Relaxed structures: Sn3Pb3C4Ge2

A uniaxial stress strained Sn3Pb3C4Ge2 along [100]. Positive strain is tensile. Indices refer to the conventional cell of the ordered crystal (Pmm2). On the tetragonal axes of the simpler crystal in which Pb and Sn aren't told apart, [100] is of the type <100>. The atoms and the rest of the lattice relaxed, so that the only stress is the imposed one.

Sn3Pb3C4Ge2 (Pmm2), -1% uniaxial strain along [100], relaxed in r2SCAN (VASP):
{"group": "Pmm2", "cell": {"a": 3.807, "b": 3.942, "c": 16.914}, "sites": [["C", "1a", 0, 0, 0.0247], ["C", "1a", 0, 0, 0.3151], ["C", "1d", 0.5, 0.5, 0.1804], ["C", "1d", 0.5, 0.5, 0.4704], ["Ge", "1a", 0, 0, 0.6583], ["Ge", "1d", 0.5, 0.5, 0.8563], ["Pb", "1b", 0, 0.5, 0.1021], ["Pb", "1b", 0, 0.5, 0.3912], ["Pb", "1c", 0.5, 0, 0.5452], ["Sn", "1b", 0, 0.5, 0.755], ["Sn", "1c", 0.5, 0, 0.2466], ["Sn", "1c", 0.5, 0, 0.9546]]}

Sn3Pb3C4Ge2 (Pmm2), -1% uniaxial strain along [100], relaxed in PBEsol (VASP):
{"group": "Pmm2", "cell": {"a": 3.786, "b": 3.902, "c": 16.972}, "sites": [["C", "1a", 0, 0, 0.0259], ["C", "1a", 0, 0, 0.3149], ["C", "1d", 0.5, 0.5, 0.1805], ["C", "1d", 0.5, 0.5, 0.4691], ["Ge", "1a", 0, 0, 0.6572], ["Ge", "1d", 0.5, 0.5, 0.8566], ["Pb", "1b", 0, 0.5, 0.1031], ["Pb", "1b", 0, 0.5, 0.3906], ["Pb", "1c", 0.5, 0, 0.5435], ["Sn", "1b", 0, 0.5, 0.7552], ["Sn", "1c", 0.5, 0, 0.2468], ["Sn", "1c", 0.5, 0, 0.9567]]}

Sn3Pb3C4Ge2 (Pmm2), -2% uniaxial strain along [100], relaxed in r2SCAN (VASP):
{"group": "Pmm2", "cell": {"a": 3.768, "b": 3.946, "c": 16.982}, "sites": [["C", "1a", 0, 0, 0.0248], ["C", "1a", 0, 0, 0.3155], ["C", "1d", 0.5, 0.5, 0.1805], ["C", "1d", 0.5, 0.5, 0.4707], ["Ge", "1a", 0, 0, 0.6586], ["Ge", "1d", 0.5, 0.5, 0.8567], ["Pb", "1b", 0, 0.5, 0.1017], ["Pb", "1b", 0, 0.5, 0.3911], ["Pb", "1c", 0.5, 0, 0.5451], ["Sn", "1b", 0, 0.5, 0.7545], ["Sn", "1c", 0.5, 0, 0.2465], ["Sn", "1c", 0.5, 0, 0.9542]]}

Sn3Pb3C4Ge2 (Pmm2), -2% uniaxial strain along [100], relaxed in PBEsol (VASP):
{"group": "Pmm2", "cell": {"a": 3.747, "b": 3.906, "c": 17.063}, "sites": [["C", "1a", 0, 0, 0.0262], ["C", "1a", 0, 0, 0.3152], ["C", "1d", 0.5, 0.5, 0.1806], ["C", "1d", 0.5, 0.5, 0.4692], ["Ge", "1a", 0, 0, 0.6575], ["Ge", "1d", 0.5, 0.5, 0.8572], ["Pb", "1b", 0, 0.5, 0.1028], ["Pb", "1b", 0, 0.5, 0.3903], ["Pb", "1c", 0.5, 0, 0.5431], ["Sn", "1b", 0, 0.5, 0.7547], ["Sn", "1c", 0.5, 0, 0.2466], ["Sn", "1c", 0.5, 0, 0.9565]]}

Sn3Pb3C4Ge2 (Pmm2), -3% uniaxial strain along [100], relaxed in r2SCAN (VASP):
{"group": "Pmm2", "cell": {"a": 3.73, "b": 3.949, "c": 17.063}, "sites": [["C", "1a", 0, 0, 0.025], ["C", "1a", 0, 0, 0.3158], ["C", "1d", 0.5, 0.5, 0.1807], ["C", "1d", 0.5, 0.5, 0.471], ["Ge", "1a", 0, 0, 0.6588], ["Ge", "1d", 0.5, 0.5, 0.8572], ["Pb", "1b", 0, 0.5, 0.1014], ["Pb", "1b", 0, 0.5, 0.391], ["Pb", "1c", 0.5, 0, 0.5448], ["Sn", "1b", 0, 0.5, 0.754], ["Sn", "1c", 0.5, 0, 0.2463], ["Sn", "1c", 0.5, 0, 0.9541]]}

Sn3Pb3C4Ge2 (Pmm2), -3% uniaxial strain along [100], relaxed in PBEsol (VASP):
{"group": "Pmm2", "cell": {"a": 3.709, "b": 3.91, "c": 17.178}, "sites": [["C", "1a", 0, 0, 0.0268], ["C", "1a", 0, 0, 0.3153], ["C", "1d", 0.5, 0.5, 0.1809], ["C", "1d", 0.5, 0.5, 0.469], ["Ge", "1a", 0, 0, 0.6577], ["Ge", "1d", 0.5, 0.5, 0.8582], ["Pb", "1b", 0, 0.5, 0.1027], ["Pb", "1b", 0, 0.5, 0.3898], ["Pb", "1c", 0.5, 0, 0.5424], ["Sn", "1b", 0, 0.5, 0.7542], ["Sn", "1c", 0.5, 0, 0.2463], ["Sn", "1c", 0.5, 0, 0.9568]]}

Sn3Pb3C4Ge2 (Pmm2), -3% uniaxial strain along [100], other dimensions held, relaxed in r2SCAN (VASP):
{"group": "Pmm2", "cell": {"a": 3.73, "b": 3.939, "c": 16.845}, "sites": [["C", "1a", 0, 0, 0.0252], ["C", "1a", 0, 0, 0.3159], ["C", "1d", 0.5, 0.5, 0.1809], ["C", "1d", 0.5, 0.5, 0.471], ["Ge", "1a", 0, 0, 0.6585], ["Ge", "1d", 0.5, 0.5, 0.857], ["Pb", "1b", 0, 0.5, 0.1015], ["Pb", "1b", 0, 0.5, 0.391], ["Pb", "1c", 0.5, 0, 0.5448], ["Sn", "1b", 0, 0.5, 0.7539], ["Sn", "1c", 0.5, 0, 0.2463], ["Sn", "1c", 0.5, 0, 0.954]]}

Sn3Pb3C4Ge2 (Pmm2), -3% uniaxial strain along [100], other dimensions held, relaxed in PBEsol (VASP):
{"group": "Pmm2", "cell": {"a": 3.709, "b": 3.9, "c": 16.888}, "sites": [["C", "1a", 0, 0, 0.0264], ["C", "1a", 0, 0, 0.3157], ["C", "1d", 0.5, 0.5, 0.181], ["C", "1d", 0.5, 0.5, 0.4697], ["Ge", "1a", 0, 0, 0.6574], ["Ge", "1d", 0.5, 0.5, 0.8576], ["Pb", "1b", 0, 0.5, 0.1024], ["Pb", "1b", 0, 0.5, 0.3903], ["Pb", "1c", 0.5, 0, 0.5431], ["Sn", "1b", 0, 0.5, 0.754], ["Sn", "1c", 0.5, 0, 0.2464], ["Sn", "1c", 0.5, 0, 0.9559]]}
